Relaxed structures: Au8Ga3Sn2

Films of Au8Ga3Sn2 with (100) faces were cut to different thicknesses. Each has the bulk's composition, and bare surfaces. Indices refer to the conventional cell of the ordered crystal (C2/m). The in-plane lattice was held at the bulk's, and all atoms relaxed.

Au8Ga3Sn2 (C2/m), relaxed in PBEsol:
{"group": "C2/m", "cell": {"a": 13.63, "b": 7.785, "c": 5.008, "beta": 100.71}, "sites": [["Au", "4i", 0.1025, 0.5, 0.6548], ["Au", "4i", 0.146, 0, 0.4071], ["Au", "8j", 0.1518, 0.187, 0.9158], ["Ga", "2a", 0, 0, 0], ["Ga", "4h", 0, 0.2228, 0.5], ["Sn", "4i", 0.1766, 0.5, 0.2001]]}

The (100) surface of Au8Ga3Sn2 (C2/m), 6.7 Å film, relaxed in r2SCAN:
13
Lattice="7.84 0 0 0 5.0508 0 0 0 17.7138" pbc="T T F"
Sn 0 2.851 6.5
Au 2.438 4.278 6.865
Au 5.402 4.278 6.865
Au 3.92 1.781 7.038
Au 0 0.183 7.884
Ga 2.132 1.253 8.857
Ga 5.708 1.253 8.857
Ga 3.92 3.779 8.857
Au 0 2.324 9.829
Au 3.92 0.725 10.676
Au 2.438 3.279 10.848
Au 5.402 3.279 10.848
Sn 0 4.706 11.213

The (100) surface of Au8Ga3Sn2 (C2/m), 6.7 Å film, relaxed in PBEsol:
13
Lattice="7.7844 0 0 0 5.0091 0 0 0 17.7138" pbc="T T F"
Sn 0 2.708 6.585
Au 2.419 4.213 6.867
Au 5.366 4.213 6.867
Au 3.892 1.735 7.013
Au 0 0.068 7.997
Ga 2.132 1.243 8.857
Ga 5.652 1.243 8.857
Ga 3.892 3.747 8.857
Au 0 2.418 9.717
Au 3.892 0.75 10.7
Au 2.419 3.281 10.846
Au 5.366 3.281 10.846
Sn 0 4.787 11.128

The (100) surface of Au8Ga3Sn2 (C2/m), 13.4 Å film, relaxed in r2SCAN:
26
Lattice="7.84 0 0 0 5.0508 0 0 0 24.39" pbc="T T F"
Sn 0 3.315 6.33
Au 2.472 4.539 6.813
Au 5.368 4.539 6.813
Au 3.92 2.014 6.918
Au 0 0.821 7.254
Ga 2.079 1.36 8.704
Ga 5.761 1.36 8.704
Ga 3.92 3.744 8.825
Au 0 1.822 10.126
Au 3.92 0.551 10.547
Au 2.421 3.064 10.847
Au 5.419 3.064 10.847
Sn 0 4.423 11.304
Sn 3.92 1.862 13.086
Au 1.499 3.221 13.543
Au 6.341 3.221 13.543
Au 0 0.683 13.843
Au 3.92 4.462 14.264
Ga 0 2.54 15.564
Ga 1.841 4.924 15.686
Ga 5.999 4.924 15.686
Au 3.92 0.413 17.136
Au 0 4.271 17.472
Au 1.448 1.746 17.577
Au 6.392 1.746 17.577
Sn 3.92 2.97 18.06

The (100) surface of Au8Ga3Sn2 (C2/m), 13.4 Å film, relaxed in PBEsol:
26
Lattice="7.7844 0 0 0 5.0091 0 0 0 24.39" pbc="T T F"
Sn 0 3.155 6.472
Au 2.468 4.434 6.827
Au 5.317 4.434 6.827
Au 3.892 1.928 6.917
Au 0 0.666 7.364
Ga 2.103 1.282 8.746
Ga 5.682 1.282 8.746
Ga 3.892 3.659 8.845
Au 0 1.886 10.071
Au 3.892 0.504 10.594
Au 2.418 3.012 10.876
Au 5.367 3.012 10.876
Sn 0 4.433 11.273
Sn 3.892 1.8 13.117
Au 1.474 3.221 13.514
Au 6.31 3.221 13.514
Au 0 0.72 13.796
Au 3.892 4.347 14.319
Ga 0 2.574 15.545
Ga 1.789 4.951 15.644
Ga 5.995 4.951 15.644
Au 3.892 0.558 17.026
Au 0 4.305 17.473
Au 1.425 1.799 17.562
Au 6.36 1.799 17.562
Sn 3.892 3.078 17.917

The (100) surface of Au8Ga3Sn2 (C2/m), 20.0 Å film, relaxed in r2SCAN:
39
Lattice="7.84 0 0 0 5.0508 0 0 0 31.0662" pbc="T T F"
Sn 0 3.456 6.253
Au 2.469 4.646 6.765
Au 5.371 4.646 6.765
Au 3.92 2.116 6.908
Au 0 0.966 7.18
Ga 2.073 1.429 8.678
Ga 5.767 1.429 8.678
Ga 3.92 3.875 8.772
Au 0 1.891 10.115
Au 3.92 0.62 10.556
Au 2.43 3.141 10.788
Au 5.41 3.141 10.788
Sn 0 4.485 11.203
Sn 3.92 1.988 13.049
Au 1.481 3.318 13.488
Au 6.359 3.318 13.488
Au 0 0.813 13.642
Au 3.92 4.572 14.112
Ga 0 2.506 15.533
Ga 1.786 5.032 15.533
Ga 6.054 5.032 15.533
Au 3.92 0.441 16.954
Au 0 4.199 17.424
Au 1.481 1.695 17.578
Au 6.359 1.695 17.578
Sn 3.92 3.025 18.017
Sn 0 0.527 19.863
Au 2.43 1.872 20.278
Au 5.41 1.872 20.278
Au 3.92 4.392 20.51
Au 0 3.121 20.951
Ga 3.92 1.138 22.294
Ga 2.073 3.584 22.388
Ga 5.767 3.584 22.388
Au 0 4.046 23.886
Au 3.92 2.896 24.159
Au 2.469 0.367 24.301
Au 5.371 0.367 24.301
Sn 0 1.557 24.813

The (100) surface of Au8Ga3Sn2 (C2/m), 20.0 Å film, relaxed in PBEsol:
39
Lattice="7.7844 0 0 0 5.0091 0 0 0 31.0662" pbc="T T F"
Sn 0 3.208 6.458
Au 2.47 4.469 6.807
Au 5.314 4.469 6.807
Au 3.892 1.962 6.93
Au 0 0.721 7.332
Ga 2.109 1.277 8.753
Ga 5.676 1.277 8.753
Ga 3.892 3.708 8.829
Au 0 1.881 10.077
Au 3.892 0.508 10.632
Au 2.419 3.025 10.852
Au 5.366 3.025 10.852
Sn 0 4.428 11.198
Sn 3.892 1.899 13.097
Au 1.457 3.271 13.497
Au 6.327 3.271 13.497
Au 0 0.791 13.626
Au 3.892 4.448 14.16
Ga 0 2.486 15.533
Ga 1.754 4.99 15.533
Ga 6.03 4.99 15.533
Au 3.892 0.523 16.906
Au 0 4.18 17.44
Au 1.457 1.7 17.569
Au 6.327 1.7 17.569
Sn 3.892 3.072 17.969
Sn 0 0.543 19.868
Au 2.419 1.946 20.214
Au 5.366 1.946 20.214
Au 3.892 4.463 20.434
Au 0 3.09 20.989
Ga 3.892 1.263 22.237
Ga 2.109 3.694 22.313
Ga 5.676 3.694 22.313
Au 0 4.25 23.734
Au 3.892 3.009 24.136
Au 2.47 0.502 24.259
Au 5.314 0.502 24.259
Sn 0 1.764 24.608
